Relaxed structures: LaY2Cu

Films of LaY2Cu with (110) faces were cut to different thicknesses. Each has the bulk's composition, and bare surfaces. Indices refer to the conventional cell of the ordered crystal (P4/mmm). The in-plane lattice was held at the bulk's, and all atoms relaxed.

LaY2Cu (P4/mmm), relaxed in PBEsol (GPAW):
{"group": "P4/mmm", "cell": {"a": 3.491, "c": 8.654}, "sites": [["Cu", "1b", 0, 0, 0.5], ["La", "1a", 0, 0, 0], ["Y", "2h", 0.5, 0.5, 0.3098]]}

The (110) surface of LaY2Cu (P4/mmm), 4.9 Å film, relaxed in r2SCAN (VASP):
8
Lattice="9.2133 0 0 0 4.9472 0 0 0 15.4685" pbc="T T F"
Y 2.867 0 6.484
Y 6.346 0 6.484
La 0 2.474 6.766
Cu 4.607 2.474 6.86
Cu 4.607 0 8.608
La 0 0 8.702
Y 2.867 2.474 8.985
Y 6.346 2.474 8.985

The (110) surface of LaY2Cu (P4/mmm), 4.9 Å film, relaxed in PBEsol (GPAW):
8
Lattice="8.6539 0 0 0 4.937 0 0 0 15.4685" pbc="T T F"
Y 2.658 0 6.473
Y 5.996 0 6.473
La 0 2.468 6.784
Cu 4.327 2.468 6.837
Cu 4.327 0 8.632
La 0 0 8.685
Y 2.658 2.468 8.996
Y 5.996 2.468 8.996

The (110) surface of LaY2Cu (P4/mmm), 7.4 Å film, relaxed in r2SCAN (VASP):
12
Lattice="9.2133 0 0 0 4.9472 0 0 0 17.937" pbc="T T F"
Y 2.944 0 6.53
Y 6.27 0 6.53
Cu 4.607 2.474 6.69
La 0 2.474 6.798
La 0 0 8.968
Cu 4.607 0 8.968
Y 2.912 2.474 8.968
Y 6.301 2.474 8.968
La 0 2.474 11.139
Cu 4.607 2.474 11.247
Y 2.944 0 11.407
Y 6.27 0 11.407

The (110) surface of LaY2Cu (P4/mmm), 7.4 Å film, relaxed in PBEsol (GPAW):
12
Lattice="8.6539 0 0 0 4.937 0 0 0 17.937" pbc="T T F"
Y 2.692 0 6.601
Y 5.962 0 6.601
La 0 2.468 6.637
Cu 4.327 2.468 6.71
La 0 0 8.968
Cu 4.327 0 8.968
Y 2.598 2.468 8.968
Y 6.056 2.468 8.968
Cu 4.327 2.468 11.227
Y 2.692 0 11.336
Y 5.962 0 11.336
La 0 2.468 11.3

The (110) surface of LaY2Cu (P4/mmm), 9.9 Å film, relaxed in r2SCAN (VASP):
16
Lattice="9.2133 0 0 0 4.9472 0 0 0 20.4055" pbc="T T F"
Y 2.907 0 6.523
Y 6.306 0 6.523
La 0 2.474 6.646
Cu 4.607 2.474 6.789
La 0 0 8.66
Cu 4.607 0 8.765
Y 2.884 2.474 9.011
Y 6.33 2.474 9.011
Y 2.884 0 11.394
Y 6.33 0 11.394
Cu 4.607 2.474 11.64
La 0 2.474 11.745
Cu 4.607 0 13.616
La 0 0 13.759
Y 2.907 2.474 13.883
Y 6.306 2.474 13.883

The (110) surface of LaY2Cu (P4/mmm), 9.9 Å film, relaxed in PBEsol (GPAW):
16
Lattice="8.6539 0 0 0 4.937 0 0 0 20.4055" pbc="T T F"
Y 2.674 0 6.561
Y 5.98 0 6.561
La 0 2.468 6.656
Cu 4.327 2.468 6.8
La 0 0 8.78
Cu 4.327 0 8.811
Y 2.631 2.468 9.026
Y 6.023 2.468 9.026
Y 2.631 0 11.38
Y 6.023 0 11.38
La 0 2.468 11.625
Cu 4.327 2.468 11.594
Cu 4.327 0 13.605
La 0 0 13.749
Y 2.674 2.468 13.845
Y 5.98 2.468 13.845
